Hf3Ta2S6Se4 (Cm)

Hf3Ta2S6Se4 was modelled from Hf3Zr2S6Se4 (Cm; itself made from HfS2 by substitution) by replacing Zr by Ta.

How was it computed?
The geometry is from r2SCAN+D3(BJ) (VASP, 450 eV cutoff) under symmetry constraints. Values from rev-vdW-DF2 (VASP) follow a separate relaxation.

Computing times, on virtual CPUs of a shared Intel Xeon server
Method | k-points | One run
r2SCAN+D3(BJ) (VASP) | 8×5×8 | not given
r2SCAN+D3(BJ) (GPAW) | 8×5×8 | 84 min on 8 CPUs
rev-vdW-DF2 (VASP) | 8×5×8 | not given
HSE06+D3(BJ) (VASP) | 5×3×5 | not given
One run is the wall time to compute the 15-atom cell from scratch, at fixed geometry with those k-points, plus any analysis of its bands, orbitals and charges, which differs between methods.

The formation energy's elemental references include the S8 molecule. The density of states is a broadened average over interpolated bands, and can be 20% or more from the value at the Fermi level itself.

What does the calculation predict?
Method | Formation energy (eV/atom) | Volume per atom (Å³) | Density of states within 0.4 eV of E_F (states/eV per atom)
r2SCAN+D3(BJ) | −1.469 | 22.15 | 0.31
rev-vdW-DF2 | −1.330 | 21.90 | 0.32

It has no band gap in r2SCAN+D3(BJ), and the states at the Fermi level are mainly Ta d and Hf d.

Where are the atoms?
The crystal is monoclinic, Cm (No. 8), with a = 30.862 Å, b = 3.553 Å, c = 6.061 Å, β = 90.4°. Its sites are S 2a (0.4667, 0, 0.239), 2a (0.9317, 0, 0.760), 2a (0.8651, 0, 0.243), 2a (0.3309, 0, 0.763), 2a (0.6664, 0, 0.246), 2a (0.1326, 0, 0.755); Se 2a (0.2681, 0, 0.269), 2a (0.7342, 0, 0.733), 2a (0.0695, 0, 0.259), 2a (0.5354, 0, 0.734); Ta 2a (0.7993, 0, 0.000), 2a (0.6035, 0, 0.996); Hf 2a (0.9994, 0, 0.999), 2a (0.3984, 0, 0.001), 2a (0.1988, 0, 0.004).